Relaxed structures: Sc4Ge3

In Sc4Ge3, one Ge atom in 12 was replaced by Si or In. All runs used one cell of 28 atoms, in which the atoms and the lattice relaxed.

Sc4Ge3 (I-43d), relaxed in LDA (CP2K):
{"group": "I-43d", "cell": {"a": 8.087}, "sites": [["Ge", "12b", 0, 0.25, 0.875], ["Sc", "16c", 0.0693, 0.4307, 0.5693]]}

Si substituting for Ge in Sc4Ge3 (I-43d), 1 in 12, relaxed in r2SCAN (our DFT code):
{"group": "P-4", "cell": {"a": 8.252, "c": 8.249}, "sites": [["Ge", "1d", 0.5, 0.5, 0.5], ["Ge", "2g", 0, 0.5, 0.25], ["Ge", "4h", 0.125, 0.7501, 0.6248], ["Ge", "4h", 0.25, 0.375, 0.8751], ["Sc", "4h", 0.0678, 0.6828, 0.9432], ["Sc", "4h", 0.0681, 0.8187, 0.3056], ["Sc", "4h", 0.1818, 0.4318, 0.5569], ["Sc", "4h", 0.3181, 0.4318, 0.1932], ["Si", "1a", 0, 0, 0]]}

Si substituting for Ge in Sc4Ge3 (I-43d), 1 in 12, relaxed in PBEsol (our DFT code):
{"group": "P-4", "cell": {"a": 8.167, "c": 8.164}, "sites": [["Ge", "1d", 0.5, 0.5, 0.5], ["Ge", "2g", 0, 0.5, 0.25], ["Ge", "4h", 0.1249, 0.7501, 0.6246], ["Ge", "4h", 0.25, 0.3751, 0.8751], ["Sc", "4h", 0.0687, 0.6821, 0.944], ["Sc", "4h", 0.0689, 0.8197, 0.3045], ["Sc", "4h", 0.1809, 0.4308, 0.5559], ["Sc", "4h", 0.319, 0.4309, 0.1941], ["Si", "1a", 0, 0, 0]]}

Si substituting for Ge in Sc4Ge3 (I-43d), 1 in 12, relaxed in HSE06 (our DFT code):
{"group": "P-4", "cell": {"a": 8.253, "c": 8.252}, "sites": [["Ge", "1d", 0.5, 0.5, 0.5], ["Ge", "2g", 0, 0.5, 0.2499], ["Ge", "4h", 0.1249, 0.7501, 0.6246], ["Ge", "4h", 0.25, 0.375, 0.8751], ["Sc", "4h", 0.0678, 0.683, 0.9433], ["Sc", "4h", 0.0681, 0.8189, 0.3053], ["Sc", "4h", 0.1816, 0.4316, 0.5567], ["Sc", "4h", 0.3182, 0.4316, 0.1933], ["Si", "1a", 0, 0, 0]]}

Si substituting for Ge in Sc4Ge3 (I-43d), 1 in 12, relaxed in LDA (CP2K):
{"group": "P-4", "cell": {"a": 8.083, "c": 8.08}, "sites": [["Ge", "1d", 0.5, 0.5, 0.5], ["Ge", "2g", 0, 0.5, 0.25], ["Ge", "4h", 0.125, 0.7501, 0.6246], ["Ge", "4h", 0.25, 0.3751, 0.8751], ["Sc", "4h", 0.069, 0.6818, 0.9442], ["Sc", "4h", 0.0692, 0.8199, 0.3043], ["Sc", "4h", 0.1806, 0.4306, 0.5557], ["Sc", "4h", 0.3193, 0.4307, 0.1943], ["Si", "1a", 0, 0, 0]]}

In substituting for Ge in Sc4Ge3 (I-43d), 1 in 12, relaxed in r2SCAN (our DFT code):
{"group": "P-4", "cell": {"a": 8.309, "c": 8.282}, "sites": [["Ge", "1d", 0.5, 0.5, 0.5], ["Ge", "2g", 0, 0.5, 0.253], ["Ge", "4h", 0.1259, 0.7502, 0.6282], ["Ge", "4h", 0.2494, 0.3718, 0.8753], ["In", "1a", 0, 0, 0], ["Sc", "4h", 0.0699, 0.8152, 0.3137], ["Sc", "4h", 0.0731, 0.6704, 0.9444], ["Sc", "4h", 0.1826, 0.4342, 0.5581], ["Sc", "4h", 0.317, 0.4333, 0.1937]]}

In substituting for Ge in Sc4Ge3 (I-43d), 1 in 12, relaxed in PBEsol (our DFT code):
{"group": "P-4", "cell": {"a": 8.222, "c": 8.199}, "sites": [["Ge", "1d", 0.5, 0.5, 0.5], ["Ge", "2g", 0, 0.5, 0.2534], ["Ge", "4h", 0.1256, 0.7504, 0.6292], ["Ge", "4h", 0.2493, 0.3709, 0.8752], ["In", "1a", 0, 0, 0], ["Sc", "4h", 0.0711, 0.816, 0.314], ["Sc", "4h", 0.0737, 0.6689, 0.9457], ["Sc", "4h", 0.1815, 0.4334, 0.5572], ["Sc", "4h", 0.318, 0.432, 0.1944]]}

In substituting for Ge in Sc4Ge3 (I-43d), 1 in 12, relaxed in HSE06 (our DFT code):
{"group": "P-4", "cell": {"a": 8.315, "c": 8.282}, "sites": [["Ge", "1d", 0.5, 0.5, 0.5], ["Ge", "2g", 0, 0.5, 0.2528], ["Ge", "4h", 0.126, 0.7501, 0.6281], ["Ge", "4h", 0.2492, 0.3721, 0.8753], ["In", "1a", 0, 0, 0], ["Sc", "4h", 0.0699, 0.8155, 0.3135], ["Sc", "4h", 0.0735, 0.6709, 0.9446], ["Sc", "4h", 0.1825, 0.434, 0.558], ["Sc", "4h", 0.3172, 0.4335, 0.1937]]}

In substituting for Ge in Sc4Ge3 (I-43d), 1 in 12, relaxed in LDA (CP2K):
{"group": "P-4", "cell": {"a": 8.133, "c": 8.114}, "sites": [["Ge", "1d", 0.5, 0.5, 0.5], ["Ge", "2g", 0, 0.5, 0.2534], ["Ge", "4h", 0.1255, 0.7503, 0.6291], ["Ge", "4h", 0.2495, 0.3708, 0.8751], ["In", "1a", 0, 0, 0], ["Sc", "4h", 0.0713, 0.8163, 0.3137], ["Sc", "4h", 0.0736, 0.6687, 0.9458], ["Sc", "4h", 0.1812, 0.4329, 0.5569], ["Sc", "4h", 0.3184, 0.4315, 0.1947]]}
